Relaxed structures: ScCuO2

In ScCuO2, one Sc atom in 7 was replaced by Al or Rh. All runs used one cell of 28 atoms, in which the atoms and the lattice relaxed.

Al substituting for Sc in ScCuO2 (R-3m), 1 in 7, relaxed in HSE06:
{"group": "R-3", "cell": {"a": 8.392, "c": 17.023}, "sites": [["Al", "3a", 0, 0, 0], ["Cu", "3b", 0, 0, 0.5], ["Cu", "18f", 0.0454, 0.8178, 0.1658], ["O", "6c", 0, 0, 0.3929], ["O", "18f", 0.0431, 0.8248, 0.0579], ["O", "18f", 0.0501, 0.8107, 0.2736], ["Sc", "18f", 0.0517, 0.809, 0.6665]]}

Al substituting for Sc in ScCuO2 (R-3m), 1 in 7, relaxed in PBEsol:
{"group": "R-3", "cell": {"a": 8.345, "c": 16.909}, "sites": [["Al", "3b", 0, 0, 0.5], ["Cu", "3a", 0, 0, 0], ["Cu", "18f", 0.0438, 0.2249, 0.666], ["O", "6c", 0, 0, 0.1067], ["O", "18f", 0.043, 0.218, 0.5584], ["O", "18f", 0.0502, 0.2393, 0.7733], ["Sc", "18f", 0.0514, 0.2423, 0.1666]]}

Al substituting for Sc in ScCuO2 (R-3m), 1 in 7, relaxed in r2SCAN:
{"group": "R-3", "cell": {"a": 8.373, "c": 17.001}, "sites": [["Al", "3b", 0, 0, 0.5], ["Cu", "3a", 0, 0, 0], ["Cu", "18f", 0.044, 0.2246, 0.6659], ["O", "6c", 0, 0, 0.1066], ["O", "18f", 0.0427, 0.2172, 0.5583], ["O", "18f", 0.0502, 0.2392, 0.7732], ["Sc", "18f", 0.0517, 0.2427, 0.1665]]}

Rh substituting for Sc in ScCuO2 (R-3m), 1 in 7, relaxed in HSE06:
{"group": "R-3", "cell": {"a": 8.45, "c": 17.104}, "sites": [["Cu", "3a", 0, 0, 0], ["Cu", "18f", 0.0452, 0.2291, 0.6671], ["O", "6c", 0, 0, 0.1069], ["O", "18f", 0.0457, 0.232, 0.5599], ["O", "18f", 0.0483, 0.2378, 0.7743], ["Rh", "3b", 0, 0, 0.5], ["Sc", "18f", 0.0498, 0.2407, 0.1661]]}

Rh substituting for Sc in ScCuO2 (R-3m), 1 in 7, relaxed in PBEsol:
{"group": "R-3", "cell": {"a": 8.377, "c": 17.039}, "sites": [["Cu", "3b", 0, 0, 0.5], ["Cu", "18f", 0.0422, 0.8195, 0.1678], ["O", "6c", 0, 0, 0.394], ["O", "18f", 0.045, 0.8133, 0.0616], ["O", "18f", 0.048, 0.8111, 0.2743], ["Rh", "3a", 0, 0, 0], ["Sc", "18f", 0.0503, 0.8089, 0.6655]]}

Rh substituting for Sc in ScCuO2 (R-3m), 1 in 7, relaxed in r2SCAN:
{"group": "R-3", "cell": {"a": 8.427, "c": 17.109}, "sites": [["Cu", "3b", 0, 0, 0.5], ["Cu", "18f", 0.0432, 0.8183, 0.1675], ["O", "6c", 0, 0, 0.3939], ["O", "18f", 0.0455, 0.8126, 0.0612], ["O", "18f", 0.048, 0.8109, 0.2741], ["Rh", "3a", 0, 0, 0], ["Sc", "18f", 0.0499, 0.8089, 0.6657]]}
